Relaxed structures: Rb2NaScBr6

One point defect at a time was put into Rb2NaScBr6: Br vacancy (4-fold site); Br interstitial; H interstitial. The perfect cell has 30 atoms. Its lattice was held, and the atoms relaxed.

Rb2NaScBr6 (I4/m), relaxed in r2SCAN:
{"group": "I4/m", "cell": {"a": 7.652, "c": 11.228}, "sites": [["Br", "4e", 0, 0, 0.2627], ["Br", "8h", 0.1862, 0.7086, 0.5], ["Na", "2a", 0, 0, 0], ["Rb", "4d", 0, 0.5, 0.25], ["Sc", "2b", 0, 0, 0.5]]}

Rb2NaScBr6 (I4/m), relaxed in PBEsol:
{"group": "I4/m", "cell": {"a": 7.574, "c": 11.155}, "sites": [["Br", "4e", 0, 0, 0.2632], ["Br", "8h", 0.1811, 0.7047, 0.5], ["Na", "2a", 0, 0, 0], ["Rb", "4d", 0, 0.5, 0.25], ["Sc", "2b", 0, 0, 0.5]]}

A neutral Br vacancy (4-fold site) in Rb2NaScBr6 (I4/m), 30-atom cell, spin-polarized, relaxed in r2SCAN:
29
Lattice="-7.6522 0 0 0 -7.6522 0 -3.8261 -3.8261 16.8413" pbc="T T T"
Br -2.549 -6.226 0
Sc -3.644 -3.721 0
Br -1.181 -2.79 0
Br -5.192 -1.551 0
Na -0.148 -0.155 0
Br -4.088 -3.969 2.616
Rb -3.899 -7.617 2.908
Br -7.553 -7.493 2.909
Rb -7.689 -3.773 3.09
Br -2.145 -1.493 5.475
Sc -7.636 -7.606 5.627
Na -3.826 -3.795 5.607
Br -6.123 -2.131 5.645
Br -5.461 -6.118 5.701
Br -1.518 -5.447 5.678
Br -7.695 -7.662 8.288
Rb -3.75 -7.677 8.387
Rb -7.576 -3.851 8.454
Br -3.869 -3.836 8.554
Br -9.288 -9.944 11.14
Br -5.344 -9.273 11.163
Na -7.652 -7.621 11.235
Br -9.949 -5.957 11.196
Sc -3.81 -3.78 11.214
Br -5.971 -5.32 11.366
Rb -3.863 -7.599 13.751
Rb -7.725 -3.791 13.934
Br -3.727 -3.666 13.932
Br -7.914 -7.795 14.225

A neutral Br vacancy (4-fold site) in Rb2NaScBr6 (I4/m), 30-atom cell, spin-polarized, relaxed in PBEsol:
29
Lattice="-7.574 0 0 0 -7.574 0 -3.787 -3.787 16.7319" pbc="T T T"
Br -2.654 -6.202 0
Sc -3.604 -3.708 0
Br -1.177 -2.824 0
Br -5.161 -1.598 0
Na -0.193 -0.139 0
Br -4.045 -3.948 2.577
Rb -3.938 -7.566 2.904
Br -7.477 -7.366 2.873
Rb -7.599 -3.755 3.08
Br -2.144 -1.428 5.396
Sc -7.55 -7.512 5.581
Na -3.768 -3.743 5.591
Br -6.075 -2.12 5.567
Br -5.359 -6.076 5.664
Br -1.445 -5.336 5.679
Br -7.608 -7.608 8.219
Rb -3.644 -7.574 8.321
Rb -7.431 -3.787 8.411
Br -3.821 -3.821 8.513
Br -9.146 -9.863 11.067
Br -5.232 -9.123 11.053
Na -7.555 -7.53 11.141
Br -9.862 -5.907 11.164
Sc -3.763 -3.725 11.15
Br -5.931 -5.215 11.336
Rb -3.812 -7.542 13.651
Rb -7.725 -3.779 13.828
Br -3.69 -3.579 13.859
Br -7.832 -7.735 14.155

A neutral Br interstitial in Rb2NaScBr6 (I4/m), 30-atom cell, spin-polarized, relaxed in r2SCAN:
31
Lattice="-7.6522 0 0 0 -7.6522 0 -3.8261 -3.8261 16.8413" pbc="T T T"
Na -7.604 -7.666 0.071
Br -2.36 -6.124 0.071
Sc -3.812 -3.937 0.072
Br -1.583 -2.479 0.067
Br -5.358 -1.819 0.064
Br -5.755 -5.5 1.45
Br -3.509 -3.582 2.808
Rb -3.709 -7.816 2.963
Br -7.877 -7.832 3.104
Rb -7.84 -3.606 3.188
Br -5.507 -6.183 5.525
Sc -7.687 -7.665 5.738
Na -3.864 -3.855 5.675
Br -1.519 -5.49 5.778
Br -6.16 -2.174 5.798
Br -2.2 -1.514 5.9
Br -7.6 -7.601 8.382
Rb -3.946 -7.543 8.45
Rb -7.772 -3.724 8.527
Br -3.773 -3.776 8.597
Br -6.02 -5.337 11.083
Br -5.337 -9.311 11.201
Br -9.98 -5.996 11.182
Sc -3.855 -3.834 11.241
Na -7.685 -7.678 11.3
Br -9.326 -10.008 11.451
Rb -4.01 -7.422 13.789
Br -4.043 -3.995 13.878
Rb -7.527 -3.99 14.015
Br -7.324 -7.403 14.165
Br -9.553 -9.302 15.51

A neutral Br interstitial in Rb2NaScBr6 (I4/m), 30-atom cell, spin-polarized, relaxed in PBEsol:
31
Lattice="-7.574 0 0 0 -7.574 0 -3.787 -3.787 16.7319" pbc="T T T"
Na -7.495 -7.542 0.07
Br -2.324 -6.058 0.073
Sc -3.816 -3.922 0.072
Br -1.62 -2.423 0.066
Br -5.33 -1.807 0.059
Br -5.645 -5.413 1.483
Br -3.475 -3.544 2.778
Rb -3.645 -7.744 2.892
Br -7.784 -7.742 3.074
Rb -7.763 -3.549 3.126
Br -5.402 -6.196 5.48
Na -3.837 -3.828 5.648
Sc -7.611 -7.59 5.689
Br -1.448 -5.391 5.721
Br -6.164 -2.207 5.769
Br -2.227 -1.452 5.835
Br -7.529 -7.518 8.315
Rb -3.931 -7.47 8.39
Rb -7.721 -3.696 8.478
Br -3.736 -3.735 8.554
Br -6.004 -5.238 11.037
Br -5.222 -9.172 11.143
Br -9.94 -5.989 11.103
Na -7.615 -7.615 11.217
Sc -3.815 -3.799 11.18
Br -9.178 -9.983 11.39
Rb -3.966 -7.327 13.741
Br -3.991 -3.945 13.797
Rb -7.423 -3.964 13.978
Br -7.248 -7.336 14.086
Br -9.407 -9.186 15.363

A neutral H interstitial in Rb2NaScBr6 (I4/m), 30-atom cell, spin-polarized, relaxed in r2SCAN:
31
Lattice="-7.6522 0 0 0 -7.6522 0 -3.8261 -3.8261 16.8413" pbc="T T T"
Br -5.983 -5.131 0.076
Br -3.644 -3.581 2.612
Rb -7.755 -3.616 2.716
Rb -3.743 -7.578 2.774
Br -7.609 -7.678 2.939
H -5.659 -5.393 3.387
Br -1.345 -5.41 5.547
Sc -7.615 -7.671 5.602
Na -3.795 -3.842 5.567
Br -6.216 -2.265 5.598
Br -2.201 -1.413 5.613
Br -5.331 -6.301 5.691
Br -7.628 -7.639 8.264
Rb -7.597 -3.86 8.403
Rb -3.709 -7.69 8.461
Br -3.789 -3.816 8.543
Br -9.187 -10.006 11.154
Br -5.203 -9.222 11.219
Na -7.585 -7.613 11.201
Br -9.974 -6.007 11.214
Sc -3.756 -3.786 11.207
Br -5.976 -5.225 11.254
Br -3.707 -3.727 13.868
Rb -3.732 -7.621 14.005
Rb -7.544 -3.736 14.009
Br -7.662 -7.636 14.139
Br -5.38 -6.077 16.656
Na -11.402 -11.357 16.824
Br -6.141 -9.747 16.839
Sc -7.592 -7.531 16.796
Br -9.017 -5.306 16.784

A neutral H interstitial in Rb2NaScBr6 (I4/m), 30-atom cell, spin-polarized, relaxed in PBEsol:
31
Lattice="-7.574 0 0 0 -7.574 0 -3.787 -3.787 16.7319" pbc="T T T"
Br -2.322 -5.909 0.04
Br -5.931 -5.067 0.086
Br -3.63 -3.513 2.572
Rb -7.669 -3.647 2.722
Rb -3.816 -7.469 2.751
Br -7.484 -7.572 2.923
H -5.323 -5.076 3.561
Br -1.371 -5.352 5.504
Na -3.812 -3.809 5.518
Br -2.258 -1.374 5.507
Sc -7.592 -7.606 5.556
Br -6.234 -2.275 5.571
Br -5.327 -6.261 5.704
Br -7.642 -7.6 8.199
Rb -7.573 -3.844 8.337
Rb -3.655 -7.612 8.391
Br -3.713 -3.75 8.483
Br -9.051 -9.947 11.116
Br -5.094 -9.087 11.136
Na -7.498 -7.534 11.118
Br -9.905 -5.972 11.141
Br -5.94 -5.129 11.126
Sc -3.711 -3.743 11.124
Br -3.705 -3.7 13.765
Rb -3.64 -7.566 13.914
Rb -7.408 -3.695 13.907
Br -7.545 -7.606 14.042
Br -5.269 -6.089 16.549
Br -8.876 -5.241 16.607
Na -11.282 -11.263 16.71
Sc -7.5 -7.469 16.671
